Crystal record: CrAu5 (P2/m)

This crystal was built from WIr5 (Cmmm) by replacing Ir by Au, then replacing W by Cr.

How was it computed?
The geometry is from r2SCAN (our DFT code, 500 eV cutoff) under symmetry constraints. Single-point runs followed with PBEsol+SOC (VASP). Values from PBEsol (our DFT code) follow a separate relaxation.

Computing times, on virtual CPUs of a shared AMD EPYC server
Method | k-points | One run
r2SCAN (our DFT code) | 9×9×9 | 2 min on 2 CPUs
PBEsol (our DFT code) | 9×9×9 | 2.2 min on 1 CPU
PBEsol+SOC (VASP) | 9×9×9 | not given
SCAN+rVV10 (VASP) | 9×9×9 | not given
r2SCAN+rVV10 (our DFT code) | 9×9×9 | 64 s on 2 CPUs
PBEsol+DMFT (w2dynamics) | 8×10×6 | not given
One run is the wall time to compute the 6-atom cell from scratch, at fixed geometry with those k-points, plus any analysis of its bands, orbitals and charges, which differs between methods. DMFT's k-points and times are for primitive cells, which can have fewer atoms, and one run covers its bands and all the iterations of its loop.

To within 0.02 Å, the relaxed crystal has the higher symmetry Cmmm. In a test of crystals so near a higher symmetry, about one in twenty had stopped over 1 meV per atom short of its minimum. The density of states is a broadened average over interpolated bands, and can be 20% or more from the value at the Fermi level itself. Bulk CrAu5 was computed with parallel spins. At its relaxed geometry under PBEsol, the lower of two antiparallel starts ends about 25 meV per magnetic atom lower, so the moment, gap and stability given are not the ground state's.

What does the calculation predict?
Property | Method and value
Formation energy (eV/atom) | r2SCAN gives −0.054, PBEsol gives 0.055
Spin moment per atom (μB) | r2SCAN gives 0.73, PBEsol gives 0.70, PBEsol+SOC gives 0.70
Volume per atom (Å³) | r2SCAN gives 17.21, PBEsol gives 16.64
Bulk modulus (GPa) | PBEsol gives 163
Density of states at E_F (states/eV per atom) | r2SCAN gives 0.32, PBEsol gives 0.43, PBEsol+SOC gives 0.45
Shear modulus (GPa) | PBEsol gives 30

It has no band gap in r2SCAN, and the states at the Fermi level are mainly Au s, Cr d and Au d. Dynamical mean-field theory (PBEsol+DMFT in w2dynamics; U = 4.5 eV and J = 0.7 eV on Cr d) describes the paramagnet at 600 K. Such results depend on U and J. The paramagnet is a metal whose carriers scatter off the localised d electrons of Cr, so no mass enhancement is given. It has unscreened d moments of up to 4.5 μB.

What is known of its stability?
At 0 K, r2SCAN finds no imaginary vibration at the zone centre.

Where are the atoms?
Monoclinic, P2/m (No. 10), with a = 4.101 Å, b = 4.070 Å, c = 6.518 Å, β = 108.3°
Cr 1a (0, 0, 0)
Au 1e (1/2, 1/2, 0), 2m (0.663, 0, 0.326), 2n (0.164, 1/2, 0.328)